Crystal record: VTa3N4 (P-6m2)

This crystal was built from VW3N4 (P-6m2; itself made from WN by substitution) by replacing W by Ta.

PBEsol: plane-wave DFT, gave the structure
PET-OMAD-S: machine-learned potential, relaxed for itself

Computing times, on virtual CPUs of a shared Intel Xeon (Granite Rapids) server
Method | k-points | One run
PBEsol | 16×16×4 | 63 s on 1 CPU
r2SCAN | 16×16×4 | 51 s on 1 CPU
PET-OMAD-S | n/a | under 1 s on 1 CPU
One run is the wall time to compute the 8-atom cell from scratch, at fixed geometry with those k-points, plus any analysis of its bands, orbitals and charges, which differs between methods.

data_VTa3N4
_symmetry_space_group_name_H-M 'P-6m2'
_symmetry_Int_Tables_number 187
_cell_length_a 2.885
_cell_length_b 2.885
_cell_length_c 11.232
_cell_angle_alpha 90
_cell_angle_beta 90
_cell_angle_gamma 120
loop_
_atom_site_label
_atom_site_fract_x
_atom_site_fract_y
_atom_site_fract_z
N1 0.6667 0.3333 0.1283
N2 0.6667 0.3333 0.3846
V1 0 0 0.5
Ta1 0 0 0
Ta2 0 0 0.2572

At 0 K, PBEsol finds no imaginary vibration at the zone centre.

Property | PBEsol | PET-OMAD-S
Formation energy (eV/atom) | −1.302 | −1.335
Volume per atom (Å³) | 10.12 | 10.13
Bulk modulus (GPa) | 354 | 315
Shear modulus (GPa) | 253 | 208
Debye temperature from elasticity (K) | 663 | 602
Highest TO phonon at Γ (cm⁻¹) | 644 | 621

It has no band gap in PBEsol.